Orthorhombic NaAgAu2O2 from first principles

This crystal was derived from AgCuO (Cmme; itself made from Cu2O by substitution) by replacing Cu by Au, then making a 1 + 1 superlattice of Ag and Na (001) planes (on the ordered crystal's own axes).

Method
PBEsol: plane-wave DFT (VASP), gave the structure
HSE06@PBE: hybrid DFT (GPAW), at the PBEsol geometry
SevenNet-l3i5: machine-learned potential, relaxed for itself
TPSS: meta-GGA DFT (Quantum ESPRESSO), at the PBEsol geometry

Computing times, on virtual CPUs of a shared server
Method | k-points | One run
PBEsol (VASP) | 6×6×3 | not given
TPSS (Quantum ESPRESSO) | 6×6×3 | 6.1 min on 12 CPUs
HSE06@PBE (GPAW) | 3×3×2 | not given
SevenNet-l3i5 | n/a | under 1 s on 1 CPU
One run is the wall time to compute the 12-atom cell from scratch, at fixed geometry with those k-points, plus any analysis of its bands, orbitals and charges, which differs between methods.

Structure
data_NaAgAu2O2
_symmetry_space_group_name_H-M 'Cmme'
_symmetry_Int_Tables_number 67
_cell_length_a 6.635
_cell_length_b 7.504
_cell_length_c 8.6
_cell_angle_alpha 90
_cell_angle_beta 90
_cell_angle_gamma 90
loop_
_atom_site_label
_atom_site_fract_x
_atom_site_fract_y
_atom_site_fract_z
O1 0 0.25 0.1307
O2 0 0.25 0.6115
Au1 0.2446 0.25 0.2623
Na1 0 0 0
Ag1 0 0 0.5

Stability
At 0 K, PBEsol finds it unstable, with imaginary vibration at the zone centre (down to 26i cm⁻¹).

Properties
Property | Method and value
Band gap (eV) | PBEsol gives 0.96, HSE06@PBE gives 2.24, TPSS gives 1.08
Formation energy (eV/atom) | PBEsol gives −0.390, SevenNet-l3i5 gives −0.421
Volume per atom (Å³) | PBEsol gives 17.84, SevenNet-l3i5 gives 19.02
Bulk modulus (GPa) | PBEsol gives 63, SevenNet-l3i5 gives 51
Harmonic-mean electron mass (m_e) | PBEsol gives 1.138
Shear modulus (GPa) | PBEsol gives 4, SevenNet-l3i5 gives 3

In PBEsol the gap is direct in this ordered cell; the valence edge is mainly Ag d, O p and Au d. In GPAW, PBEsol gives a formation energy of −0.320 eV/atom.